Computed properties of FeCoO2 (P2/m)

The starting structure is that of FeO (R-3m), with 1/2 of the Fe replaced by Co in one ordered arrangement.

How was it computed?
We optimised the atoms and lattice with plane-wave PBEsol in VASP, keeping the symmetry.

Computing times, on virtual CPUs of a shared server
Method | k-points | One run
PBEsol (VASP) | 14×9×8 | 2.6 min on 8 CPUs
One run is the wall time to compute the 8-atom cell from scratch, at fixed geometry with those k-points, plus any analysis of its bands, orbitals and charges, which differs between methods.

The density of states is a broadened average over interpolated bands, and can be 20% or more from the value at the Fermi level itself. PBEsol often misses the gap of magnetic compounds like this one. Bulk FeCoO2 was computed with one antiparallel order, which can lower its symmetry. At its relaxed geometry under PBEsol, the parallel order ends about 220 meV per magnetic atom higher, and no other order was tried. A review of the runs doubts the density of states, as the average over energy may be far from the value at the Fermi level itself, and can even change the other way.

Where are the atoms?
data_FeCoO2
_symmetry_space_group_name_H-M 'P2/m'
_symmetry_Int_Tables_number 10
_cell_length_a 3.121
_cell_length_b 2.789
_cell_length_c 4.181
_cell_angle_alpha 90
_cell_angle_beta 98.7
_cell_angle_gamma 90
loop_
_atom_site_label
_atom_site_fract_x
_atom_site_fract_y
_atom_site_fract_z
O1 0 0 0.5
O2 0.5 0.5 0
Fe1 0 0 0
Co1 0.5 0.5 0.5

What does the calculation predict?
Method | Formation energy (eV/atom) | Volume per atom (Å³) | Density of states within 0.4 eV of E_F (states/eV per atom)
PBEsol | −0.851 | 8.99 | 0.59

It has no band gap in PBEsol, and the states at the Fermi level are mainly Co d and Fe d. The machine-learned potential SevenNet-0 has no result, as it relaxes the parent to another structure.